Monoclinic Na4RuIrO6 from first principles

The starting structure is that of Na2IrO3 (C2/m), with 1/2 of the Ir replaced by Ru in one ordered arrangement.

How was it computed?
We optimised the atoms and lattice with plane-wave PBEsol in Quantum ESPRESSO, keeping the symmetry. We then ran the hybrid PBE0@PBE (GPAW) on the result. For comparison we relaxed it with the machine-learned potential MACE-MPA-0.

Computing times, on virtual CPUs of a shared server
Method | k-points | One run
PBEsol (Quantum ESPRESSO) | 5×5×5 | 2.9 min on 8 CPUs
r2SCAN+rVV10 (VASP) | 5×5×5 | not given
PBE0@PBE (GPAW) | 3×3×3 | not given
MACE-MPA-0 | n/a | under 1 s on 1 CPU
One run is the wall time to compute the 12-atom cell from scratch, at fixed geometry with those k-points, plus any analysis of its bands, orbitals and charges, which differs between methods.

Spin-orbit coupling is left out of the properties listed below, though the crystal holds Ir. The spins were started parallel, and another order may lie lower.

Where are the atoms?
data_Na4RuIrO6
_symmetry_space_group_name_H-M 'C2'
_symmetry_Int_Tables_number 5
_cell_length_a 5.425
_cell_length_b 9.39
_cell_length_c 5.589
_cell_angle_alpha 90
_cell_angle_beta 109.25
_cell_angle_gamma 90
loop_
_atom_site_label
_atom_site_fract_x
_atom_site_fract_y
_atom_site_fract_z
O1 0.2568 0.1833 0.2036
O2 0.2499 0.8147 0.2038
O3 0.2024 0.5022 0.2053
Na1 0 0.0001 0
Na2 0 0.4983 0.5
Na3 0 0.8411 0.5
Na4 0 0.1597 0.5
Ru1 0 0.6671 0
Ir1 0 0.3332 0

What does the calculation predict?
Method | Band gap (eV) | Formation energy (eV/atom) | Spin moment per atom (μB) | Volume per atom (Å³)
PBEsol | 0.18 | −1.306 | 0.25 | 11.20
PBE0@PBE | 1.58 | n/a | 0.25 | n/a
MACE-MPA-0 | n/a | −1.396 | n/a | 11.81

The PBEsol gap is so narrow that the bands may be crossed or inverted.

What has been measured?
A sample of this composition has been made, with a cell that fits C2/m (Mehlawat et al., 2015).

What is known of its stability?
At 0 K, MACE-MPA-0 finds no imaginary vibration at the zone centre.